Relaxed structures: HgS

In HgS, a fraction x of the Hg atoms was replaced by Cd. Every composition used one cell of 12 atoms with 6 of these sites, and the atoms and the lattice relaxed.

HgS (C2), relaxed in HSE06+D3(BJ):
{"group": "C2", "cell": {"a": 7.118, "b": 4.108, "c": 9.422, "beta": 90.01}, "sites": [["Hg", "2b", 0, 0.2899, 0.5], ["Hg", "4c", 0.1451, 0.8549, "5/6"], ["S", "2a", 0, 0.5007, 0], ["S", "4c", 0.2497, 0.2498, 0.6667]]}

CdHg2S3 (P1), relaxed in rVV10:
12
Lattice="-2.0472 3.6287 0.1045 -6.1422 -3.629 -0.0909 4.0793 0.2683 9.6692" pbc="T T T"
Cd -4.825 -1.271 0.003
Hg -2.716 2.463 0.076
S -2.115 0.026 1.582
S -6.249 0.062 1.651
Cd -0.756 1.413 3.235
Hg -4.769 1.226 3.255
S -5.019 -1.668 4.768
S -2.946 1.968 4.771
Hg 1.215 0.144 6.451
Hg -2.826 0.21 6.46
S -2.931 -1.58 8.105
S -0.945 1.977 8.182

CdHg2S3 (P1), relaxed in r2SCAN+D3(BJ):
12
Lattice="-2.0029 3.557 0.1197 -6.012 -3.559 -0.0979 3.9825 0.3024 9.5401" pbc="T T T"
Cd -4.715 -1.225 0.019
S -2.081 0.019 1.539
S -6.132 0.08 1.654
Hg -4.685 1.221 3.231
Cd -0.746 1.39 3.18
S -4.915 -1.632 4.708
S -2.883 1.942 4.699
Hg 1.199 0.147 6.366
Hg -2.775 0.248 6.382
S -2.867 -1.493 8.008
S -0.926 1.957 8.093
Hg 1.32 2.704 9.621

CdHg2S3 (P1), relaxed in HSE06+D3(BJ):
12
Lattice="-1.9873 3.5114 0.1031 -5.9653 -3.5135 -0.0867 3.9576 0.2614 9.4333" pbc="T T T"
Cd -4.7 -1.264 0.012
S -2.066 0.012 1.527
S -6.083 0.074 1.627
Hg -2.684 -2.25 3.091
Cd -0.75 1.399 3.147
S -4.862 -1.597 4.663
S -2.854 1.929 4.659
Hg 1.227 0.13 6.292
Hg -2.726 0.217 6.308
S -2.838 -1.539 7.903
S -0.902 1.884 7.977
Hg 1.291 2.562 9.5

CdHgS2 (C2), relaxed in rVV10:
{"group": "C2", "cell": {"a": 20.517, "b": 4.114, "c": 7.106, "beta": 110.23}, "sites": [["Cd", "2a", 0, 0.7089, 0], ["Cd", "4c", 0.1658, 0.6457, 0.4764], ["Hg", "2b", 0, 0.1608, 0.5], ["Hg", "4c", 0.1671, 0.1707, 0.0076], ["S", "4c", 0.081, 0.1031, 0.3146], ["S", "4c", 0.0855, 0.5924, 0.8186], ["S", "4c", 0.248, 0.8033, 0.2569]]}

CdHgS2 (C2), relaxed in r2SCAN+D3(BJ):
{"group": "C2", "cell": {"a": 20.197, "b": 4.025, "c": 6.942, "beta": 109.98}, "sites": [["Cd", "2a", 0, 0.7072, 0], ["Cd", "4c", 0.1649, 0.6453, 0.4754], ["Hg", "2b", 0, 0.1678, 0.5], ["Hg", "4c", 0.1677, 0.1666, 0.0051], ["S", "4c", 0.08, 0.1079, 0.3109], ["S", "4c", 0.0867, 0.5919, 0.8172], ["S", "4c", 0.2477, 0.8007, 0.2577]]}

CdHgS2 (C2), relaxed in HSE06+D3(BJ):
{"group": "C2", "cell": {"a": 20.008, "b": 3.982, "c": 6.876, "beta": 110.01}, "sites": [["Cd", "2a", 0, 0.7119, 0], ["Cd", "4c", 0.1651, 0.643, 0.4725], ["Hg", "2b", 0, 0.1794, 0.5], ["Hg", "4c", 0.1676, 0.16, 0.9987], ["S", "4c", 0.0801, 0.1101, 0.3096], ["S", "4c", 0.0865, 0.5941, 0.8154], ["S", "4c", 0.2481, 0.7971, 0.2565]]}

Cd5HgS6 (P1), relaxed in rVV10:
12
Lattice="-2.0401 3.5217 -0.0685 -6.095 -3.507 -0.0681 4.2251 -0.0988 9.7165" pbc="T T T"
Cd -4.8 -1.333 -0.058
Hg -2.721 2.365 -0.067
S -6.255 -0.029 1.525
S -2.201 -0.104 1.615
Cd -2.798 -2.17 3.211
Cd -0.76 1.373 3.174
S -4.949 -1.666 4.761
S -0.872 -1.712 4.814
Cd -2.313 -0.065 6.373
Cd 1.656 -0.053 6.479
S -0.837 1.468 7.942
S -2.863 -1.993 7.994

Cd5HgS6 (P1), relaxed in r2SCAN+D3(BJ):
12
Lattice="-1.9591 3.401 -0.0758 -5.8806 -3.4029 -0.0747 4.0903 -0.099 9.5833" pbc="T T T"
Cd -4.661 -1.326 -0.065
S -6.107 -0.023 1.533
S -2.183 -0.122 1.584
Cd -0.571 1.163 3.129
Cd -2.587 -2.211 3.19
S -0.705 -1.464 4.725
S -4.65 -1.424 4.706
Cd -2.397 -0.041 6.236
Cd 1.447 -0.016 6.389
S -0.759 1.325 7.799
S -2.715 -1.979 7.868
Hg 1.431 2.111 9.503

Cd5HgS6 (P1), relaxed in HSE06+D3(BJ):
12
Lattice="-1.9464 3.3787 -0.0613 -5.8514 -3.3858 -0.0643 4.0404 -0.0739 9.4888" pbc="T T T"
Cd -4.643 -1.317 -0.06
Hg -2.651 2.18 -0.063
S -6.075 -0.015 1.526
S -2.173 -0.104 1.566
Cd -0.61 1.2 3.098
Cd -2.616 -2.161 3.161
S -0.738 -1.478 4.685
S -4.664 -1.445 4.672
Cd -2.352 -0.037 6.2
Cd 1.473 -0.012 6.333
S -2.724 -1.946 7.813
S -0.765 1.342 7.757

CdS (C2), relaxed in rVV10:
{"group": "C2", "cell": {"a": 6.975, "b": 4.029, "c": 9.628, "beta": 90.01}, "sites": [["Cd", "2b", 0, 0.3921, 0.5], ["Cd", "4c", 0.1957, 0.8041, 0.8333], ["S", "2a", 0, 0.4453, 0], ["S", "4c", 0.2227, 0.7772, 0.3333]]}
